Relaxed structures: Mo3InSe3

In Mo3InSe3, one Mo atom in 12 was replaced by Cr or Sb. All runs used one cell of 28 atoms, in which the atoms and the lattice relaxed.

Mo3InSe3 (P63/m), relaxed in PBE (Quantum ESPRESSO):
{"group": "P6_3/m", "cell": {"a": 9.106, "c": 4.512}, "sites": [["In", "2d", "1/3", "2/3", 0.75], ["Mo", "6h", 0.0319, 0.1821, 0.75], ["Se", "6h", 0.0661, 0.362, 0.25]]}

Cr substituting for Mo in Mo3InSe3 (P63/m), 1 in 12, spin-polarized, relaxed in PBE (Quantum ESPRESSO):
28
Lattice="0 0 -8.9759 4.554 -7.8566 0 -4.5489 -7.8536 0" pbc="T T T"
Mo -0.527 -14.291 -7.854
In -0.013 -10.429 -7.854
Mo 3.589 -9.033 -7.854
Cr -3.111 -8.095 -7.854
Se 1.551 -7.339 -7.854
Se -2.587 -5.624 -7.854
Se 1.099 -2.778 -7.854
Se -1.572 -8.376 -5.696
Se -1.038 -12.858 -5.608
Se 2.606 -10.201 -5.611
Mo 3.034 -7.608 -5.605
Mo -3.572 -6.69 -5.623
In 0.014 -5.213 -5.62
Mo 0.544 -1.428 -5.624
Mo -0.521 -14.279 -3.366
In -0.026 -10.424 -3.366
Mo 3.587 -9.05 -3.366
Mo -3.019 -8.117 -3.366
Se 1.558 -7.342 -3.366
Se -2.591 -5.538 -3.366
Se 1.052 -2.858 -3.366
Se -1.038 -12.858 -1.124
Se 2.606 -10.201 -1.121
Mo 3.034 -7.608 -1.127
Mo -3.572 -6.69 -1.109
In 0.014 -5.213 -1.112
Mo 0.544 -1.428 -1.107
Se -1.572 -8.376 -1.036

Sb substituting for Mo in Mo3InSe3 (P63/m), 1 in 12, relaxed in PBE (Quantum ESPRESSO):
28
Lattice="0 0 -9.1311 4.3717 -7.9402 0 -4.6685 -8.1102 0" pbc="T T T"
Mo -0.804 -14.577 -7.99
In -0.477 -10.738 -7.99
Mo 3.396 -9.167 -7.99
Sb -3.091 -8.378 -7.99
Se 1.442 -7.429 -7.99
Se -2.932 -5.252 -7.99
Se 0.731 -3.249 -7.99
In -0.33 -5.335 -5.953
Se -1.29 -13.229 -5.705
Se 2.45 -10.235 -5.706
Mo 2.933 -7.683 -5.708
Mo -3.596 -6.903 -5.675
Mo 0.595 -1.489 -5.663
Se -1.554 -8.692 -5.388
Mo -0.777 -14.609 -3.424
In -0.116 -10.622 -3.424
Mo 3.419 -9.117 -3.424
Mo -3.125 -8.385 -3.424
Se 1.454 -7.395 -3.424
Se -2.704 -5.77 -3.424
Se 1.014 -2.882 -3.424
Se -1.554 -8.692 -1.461
Mo -3.596 -6.903 -1.173
Mo 0.595 -1.489 -1.186
Se -1.29 -13.229 -1.143
Se 2.45 -10.235 -1.142
Mo 2.933 -7.683 -1.14
In -0.33 -5.335 -0.896
